Crystal record: BeSiN2 (Pca21)

This crystal was built from BeSiN2 (Pna21) by rearranging the Be and Si atoms into a pattern of space group Pca21.

The geometry is from r2SCAN (VASP, 520 eV cutoff) under symmetry constraints. Single-point runs followed with the hybrid HSE06@PBE (GPAW). Values from PBEsol (VASP) and the machine-learned potential PET-MAD-S 1.6 follow a separate relaxation.

Computing times, on virtual CPUs of a shared Intel Xeon server
Method | k-points | One run
r2SCAN (VASP) | 5×5×6 | not given
r2SCAN (GPAW) | 5×5×6 | 9.7 min on 8 CPUs
PBEsol (VASP) | 5×5×6 | not given
r2SCAN+rVV10 (VASP) | 5×5×6 | not given
HSE06@PBE (GPAW) | 3×3×3 | 4.9 min on 2 CPUs
PET-MAD-S 1.6 | n/a | under 1 s on 1 CPU
One run is the wall time to compute the 16-atom cell from scratch, at fixed geometry with those k-points, plus any analysis of its bands, orbitals and charges, which differs between methods.

{"space_group": "Pca21 (No. 29)", "abc_angstrom": [4.983, 5.885, 4.678], "angles": [90, 90, 90], "sites": [["Be", "4a", 0.104, 0.4023, 0.0189], ["Si", "4a", 0.9287, 0.1374, 0.4883], ["N", "4a", 0.5969, 0.1092, 0.3632], ["N", "4a", 0.079, 0.3773, 0.3829]]}

Be has 4 N at 1.71 to 2.12 Å; Si has 4 N at 1.67 to 1.77 Å.

Property | Method and value
Band gap (eV) | r2SCAN gives 5.31, HSE06@PBE gives 6.10, PBEsol gives 4.37
Formation energy (eV/atom) | r2SCAN gives −1.329, PBEsol gives −1.262, PET-MAD-S 1.6 gives −1.318
Volume per atom (Å³) | r2SCAN gives 8.57, PBEsol gives 8.50, PET-MAD-S 1.6 gives 8.52
Bulk modulus (GPa) | PET-MAD-S 1.6 gives 176
Harmonic-mean electron mass (m_e) | r2SCAN gives 0.505

In r2SCAN the gap is nearly direct; the valence edge is mainly N p.

At 0 K, PBEsol finds no imaginary vibration at the zone centre. In r2SCAN another ordering, of space group Pna21, lies 111 meV/atom lower.